Relaxed structures: KInCl3

In KInCl3, every Cl atom was replaced by F, Br or I. Each began in the structure of KInCl3, and the atoms and the lattice relaxed within its symmetry.

KInCl3 (R-3), relaxed in PBEsol (VASP):
{"group": "R-3", "cell": {"a": 7.699, "c": 17.791}, "sites": [["Cl", "18f", 0.0443, 0.287, 0.0829], ["In", "3a", 0, 0, 0], ["In", "3b", 0, 0, 0.5], ["K", "6c", 0, 0, 0.2257]]}

KInCl3 (R-3), relaxed in N12 (VASP):
{"group": "R-3", "cell": {"a": 7.746, "c": 18.221}, "sites": [["Cl", "18f", 0.0379, 0.2815, 0.0813], ["In", "3a", 0, 0, 0], ["In", "3b", 0, 0, 0.5], ["K", "6c", 0, 0, 0.2208]]}

KInCl3 (R-3), relaxed in SCAN (GPAW):
{"group": "R-3", "cell": {"a": 7.764, "c": 17.63}, "sites": [["Cl", "18f", 0.0394, 0.2832, 0.0831], ["In", "3a", 0, 0, 0], ["In", "3b", 0, 0, 0.5], ["K", "6c", 0, 0, 0.2274]]}

KInCl3 (R-3), relaxed in LDA (SIESTA):
{"group": "R-3", "cell": {"a": 7.661, "c": 16.725}, "sites": [["Cl", "18f", 0.0373, 0.2855, 0.0873], ["In", "3a", 0, 0, 0], ["In", "3b", 0, 0, 0.5], ["K", "6c", 0, 0, 0.2338]]}

KInF3 (R-3), relaxed in PBEsol (VASP):
{"group": "R-3", "cell": {"a": 6.493, "c": 15.132}, "sites": [["F", "18f", 0.0381, 0.278, 0.0817], ["In", "3a", 0, 0, 0], ["In", "3b", 0, 0, 0.5], ["K", "6c", 0, 0, 0.2336]]}

KInBr3 (R-3), relaxed in PBEsol (VASP):
{"group": "R-3", "cell": {"a": 8.053, "c": 18.74}, "sites": [["Br", "18f", 0.0382, 0.4233, 0.7503], ["In", "3a", 0, 0, 0], ["In", "3b", 0, 0, 0.5], ["K", "6c", 0, 0, 0.2242]]}

KInI3 (R-3), relaxed in PBEsol (VASP):
{"group": "R-3", "cell": {"a": 8.522, "c": 20.374}, "sites": [["I", "18f", 0.0265, 0.4213, 0.7503], ["In", "3a", 0, 0, 0], ["In", "3b", 0, 0, 0.5], ["K", "6c", 0, 0, 0.2189]]}

KInI3 (R-3), relaxed in N12 (VASP):
{"group": "R-3", "cell": {"a": 8.672, "c": 20.765}, "sites": [["I", "18f", 0.0349, 0.4201, 0.7495], ["In", "3a", 0, 0, 0], ["In", "3b", 0, 0, 0.5], ["K", "6c", 0, 0, 0.2151]]}

KInI3 (R-3), relaxed in SCAN (GPAW):
{"group": "R-3", "cell": {"a": 8.637, "c": 20.538}, "sites": [["I", "18f", 0.0316, 0.4179, 0.7495], ["In", "3a", 0, 0, 0], ["In", "3b", 0, 0, 0.5], ["K", "6c", 0, 0, 0.2175]]}

KInI3 (R-3), relaxed in LDA (SIESTA):
{"group": "R-3", "cell": {"a": 8.49, "c": 19.401}, "sites": [["I", "18f", 0.0302, 0.4142, 0.7531], ["In", "3a", 0, 0, 0], ["In", "3b", 0, 0, 0.5], ["K", "6c", 0, 0, 0.2243]]}

KInBr3 (R-3), held on the lattice of KInCl3, relaxed in r2SCAN (VASP):
{"group": "R-3", "cell": {"a": 7.8, "c": 17.769}, "sites": [["Br", "18f", 0.0322, 0.4158, 0.7516], ["In", "3a", 0, 0, 0], ["In", "3b", 0, 0, 0.5], ["K", "6c", 0, 0, 0.2408]]}

KInBr3 (R-3), held on the lattice of KInCl3, relaxed in PBEsol (VASP):
{"group": "R-3", "cell": {"a": 7.698, "c": 17.805}, "sites": [["Br", "18f", 0.0275, 0.4157, 0.7515], ["In", "3a", 0, 0, 0], ["In", "3b", 0, 0, 0.5], ["K", "6c", 0, 0, 0.2368]]}
